CaHf2Pb2 (P4/nmm)

This crystal was built from CaTi2Pb2 (P4/nmm; itself made from CaBe2Ge2 by substitution) by replacing Ti by Hf.

We optimised the atoms and lattice with plane-wave PBEsol in VASP, keeping the symmetry. For comparison we relaxed it with the machine-learned potential MACE-MPA-0.

Computing times, on virtual CPUs of a shared server
Method | k-points | One run
PBEsol (VASP) | 7×7×2 | 6.1 min on 1 CPU
MACE-MPA-0 | n/a | under 1 s on 1 CPU
One run is the wall time to compute the 10-atom cell from scratch, at fixed geometry with those k-points, plus any analysis of its bands, orbitals and charges, which differs between methods.

A machine-learned potential finds that this structure, once disturbed, distorts and gains at least 219 meV per atom. The density of states is a broadened average over interpolated bands, and can be 20% or more from the value at the Fermi level itself.

Method | Formation energy (eV/atom) | Volume per atom (Å³) | Bulk modulus (GPa) | Density of states at E_F (states/eV per atom)
PBEsol | 0.189 | 27.42 | n/a | 1.12
MACE-MPA-0 | 0.189 | 28.45 | 60 | n/a

It has no band gap in PBEsol, and the states at the Fermi level are mainly Hf d.

At 0 K, MACE-MPA-0 finds it unstable, with imaginary vibration in a supercell of 40 atoms (down to 37i cm⁻¹). In PBEsol it is unstable against its elements.

The crystal is tetragonal (P4/nmm). Its primitive cell in extended XYZ format, in Å:
10
Lattice="4.4586 0 0 0 4.4586 0 0 0 13.7921" pbc="T T T"
Ca 2.229 0 9.894
Ca 0 2.229 3.898
Hf 0 2.229 11.81
Hf 2.229 0 1.982
Hf 2.229 2.229 6.896
Hf 0 0 6.896
Pb 2.229 2.229 0
Pb 0 0 0
Pb 2.229 0 4.816
Pb 0 2.229 8.976